Computed properties of Co2Ag2CuNi (C2/m)

Co2Ag2CuNi was built from CoAgCu (P2/m; itself made from Cu by substitution) by replacing 50% of the Cu by Ru in an ordered pattern, then replacing Ru by Ni.

Structure relaxed by PBEsol in a DFT program. Also run on that structure: the hybrid HSE06. Relaxed separately: the machine-learned potential PET-OMat-S and r2SCAN.

Computing times, on virtual CPUs of a shared AMD EPYC server
Method | k-points | One run
PBEsol | 7×7×7 | 2 min on 2 CPUs
r2SCAN | 7×7×7 | 2.5 min on 2 CPUs
HSE06 | 7×7×7 | 4.3 min on 16 CPUs
HSEsol | 7×7×7 | 4.3 min on 16 CPUs
PET-OMat-S | n/a | under 1 s on 1 CPU
PBEsol+DMFT (w2dynamics) | 8×8×8 | not given
One run is the wall time to compute the 12-atom cell from scratch, at fixed geometry with those k-points, plus any analysis of its bands, orbitals and charges, which differs between methods. DMFT's k-points and times are for primitive cells, which can have fewer atoms, and one run covers its bands and all the iterations of its loop.

HSE06 tends to make a metal's bands too wide and its moments too large, so a GGA is often nearer to measurement. The density of states is a broadened average over interpolated bands, and can be 20% or more from the value at the Fermi level itself. Bulk Co2Ag2CuNi was computed with parallel spins. At its relaxed geometry under PBEsol, the lower of two antiparallel starts ends within 15 meV per magnetic atom, so the true order is left open.

Monoclinic, C2/m (No. 12), with a = 8.836 Å, b = 5.273 Å, c = 7.522 Å, β = 119.4°
Co 4g (0, 0.254, 0), 4i (0.253, 0, 0.004)
Cu 4i (0.045, 0, 0.297)
Ni 4i (0.542, 0, 0.290)
Ag 8j (0.316, 0.249, 0.349)

Property | Method and value
Formation energy (eV/atom) | PBEsol gives 0.273, PET-OMat-S gives 0.263, r2SCAN gives 0.261
Spin moment per atom (μB) | PBEsol gives 0.63, HSE06 gives 0.80, r2SCAN gives 0.74
Volume per atom (Å³) | PBEsol gives 12.72, PET-OMat-S gives 13.35, r2SCAN gives 13.24
Bulk modulus (GPa) | PET-OMat-S gives 133
Density of states within 0.4 eV of E_F (states/eV per atom) | PBEsol gives 1.03, HSE06 gives 0.27, r2SCAN gives 0.71
Highest phonon at Γ (cm⁻¹) | PBEsol gives 275, PET-OMat-S gives 254

It has no band gap in PBEsol, and the states at the Fermi level are mainly Co d and Ni d. It has none in HSE06 or HSEsol either. Dynamical mean-field theory (PBEsol+DMFT in w2dynamics; U = 7.3 eV and J = 0.88 eV on Co d; U = 8.5 eV and J = 0.93 eV on Ni d) describes the paramagnet at 600 K. Such results depend on U and J. The paramagnet is a metal whose quasiparticles are damped, so its mass enhancement is rough. It has a mass enhancement of 3.6 and unscreened d moments of up to 1.4 μB.

At 0 K, PBEsol finds no imaginary vibration at the zone centre. In PBEsol it is unstable against its elements.